Orthorhombic BaLaCoO4 from first principles

The starting structure is that of SrLaCoO4 (C2), with Sr replaced by Ba.

Method
VASP relaxed the atoms and the lattice in PBE+U, with PBE PAW potentials (O, Co, Ba_sv_GW, La), a 520 eV cutoff, Gaussian smearing of 0.05 eV, U = 3.32 eV on Co d and 5×5×4 k-points along the computed cell's own vectors. r2SCAN was run once at that geometry, with no U, from the same starting spins. The spins are collinear and spin–orbit coupling is left out, so no moment has an orbital part. An atom's moment is the part within a sphere round it, so the atoms' moments needn't add up to the cell's. In a test, such moments on V to Ni lay typically 0.2 to 0.4 μB from measured ordered moments. In a test, a search of spin orders like the one below ended with antiparallel spins for three in four known antiferromagnets, and with parallel ones for seven in eight ferromagnets.

Computing times, on virtual CPUs of a shared Intel Xeon server
Method | k-points | Work | Runs | Total CPU time
PBE+U (VASP) | 5×5×4 | 1 cell of 14 atoms, relaxed | 26 | 19 h
r2SCAN (VASP) | 5×5×4 | 1 cell of 14 atoms, fixed geometry | 1 | 58 min
A total includes any relaxation, mostly from another method's geometry, and further runs for band edges, spin states, other properties or references, whose cells and meshes can differ.

The PBE+U formation energy is against the pure elements, each relaxed by the same method but with no U on Co. It includes the fitted corrections of Wang et al. (2021) that the Materials Project uses: −0.687 eV for each O and −1.638 eV for each Co. In a test on known compounds, such values lay typically 0.05 eV per atom from measured enthalpies, and over 0.18 in one case of ten. It doesn't show whether the crystal is stable against other compounds.

Results
Property | Method and value
Net spin moment of the 14-atom cell | PBE+U gives 0.00 μB, r2SCAN gives 0.00 μB
Formation energy | PBE+U gives −2.734 eV/atom
Volume | PBE+U gives 14.74 Å³ per atom

In PBE+U the state given has antiparallel spins that cancel, and a gap at the computed k-points. Its spins started with sizes of 4 μB on Co. The crystal was first relaxed from a start with parallel spins, and two other patterns of signs were then tried at that geometry. The lower lay 188 meV per atom of Co below the first state, so it was relaxed in its turn and is the one given. The first had parallel spins, with a net moment of 7.48 μB for this cell. An order that wasn't tried may lie lower. The same was done from low starting moments on Co, which ended 25 meV per atom higher, with up to 2.1 μB on Co. The relaxation kept the symmetry of the atoms and their starting spins. Any distortions of under 0.02 Å were then averaged out. The crystal started in the space group C2 and ended in Aea2. That change may belong to this one state at 0 K, and need not be seen in a sample.

Structure
The crystal is orthorhombic (Aea2). Its 14-atom cell in extended XYZ format, in Å:
14
Lattice="2.7492 -6.8222 0.0029 2.7492 6.8222 0.0029 -0.0057 0 5.5002" pbc="T T T"
O 2.749 4.618 0.003
O 2.746 -2.204 2.753
O 2.746 2.636 2.753
O 2.749 -4.187 0.003
O 4.06 -0.138 1.441
O 1.433 -0.138 4.065
O 1.311 -0.138 1.315
O 4.182 -0.138 4.191
Co 2.746 -0.198 2.753
Co 2.749 6.624 0.003
Ba 2.749 1.978 0.003
Ba 2.746 -4.844 2.753
La 2.746 4.889 2.753
La 2.749 -1.933 0.003

Spin moments in μB, in the same order of atoms:
PBE+U: −0.15 0.15 0.03 −0.03 0.10 0.10 −0.10 −0.10 2.90 −2.90 −0.01 0.01 0.00 0.00
r2SCAN: −0.16 0.16 0.03 −0.03 0.13 0.13 −0.13 −0.13 2.84 −2.84 0.00 0.00 0.00 0.00